Computed properties of CaPbZr2O6 (Pmm2)

This crystal was derived from BaPbZr2O6 (Pmm2; itself made from PbTiO3 by substitution) by replacing Ba by Ca.

Method
The geometry is from PBE (VASP, 520 eV cutoff) under symmetry constraints. Single-point runs followed with the hybrid HSE06@PBE (GPAW) and r2SCAN (VASP). Values from the machine-learned potential MACE-MPA-0 follow a separate relaxation.

Computing times, on virtual CPUs of a shared server
Method | k-points | One run
PBE (VASP) | 6×3×6 | not given
r2SCAN (VASP) | 6×3×6 | not given
HSE06@PBE (GPAW) | 3×2×3 | 2.7 min on 2 CPUs
MACE-MPA-0 | n/a | under 1 s on 1 CPU
One run is the wall time to compute the 10-atom cell from scratch, at fixed geometry with those k-points, plus any analysis of its bands, orbitals and charges, which differs between methods.

A machine-learned potential finds that this structure, once disturbed, distorts and gains at least 49 meV per atom. The HSE06@PBE k-mesh misses a band edge, which was reached by a step of 0.49 eV along the PBE bands. Spin-orbit coupling is left out of the properties listed below, though the crystal holds Pb.

Structure
Orthorhombic, Pmm2 (No. 25), with a = 4.096 Å, b = 8.232 Å, c = 4.378 Å
O 1c (1/2, 0, 0.523), 2g (0, 0.253, 0.525), 2h (1/2, 0.269, 0.984), 1d (1/2, 1/2, 0.520)
Zr 2h (1/2, 0.254, 0.432)
Ca 1b (0, 1/2, 0.836)
Pb 1a (0, 0, 0.856)

Ca has 8 O at 2.45 to 2.87 Å; Zr has 6 O at 1.97 to 2.42 Å; Pb has 4 O at 2.51 to 2.54 Å.

Properties
Property | PBE | HSE06@PBE | MACE-MPA-0 | r2SCAN
Band gap (eV) | 3.29 | 4.65 | n/a | 3.71
Formation energy (eV/atom) | −2.860 | n/a | −2.944 | n/a
Volume per atom (Å³) | 14.76 | n/a | 15.05 | n/a

In PBE the gap is direct; the valence edge is mainly O p; the conduction edge is mainly Pb p and O p.

Stability
At 0 K, MACE-MPA-0 finds it unstable against strain.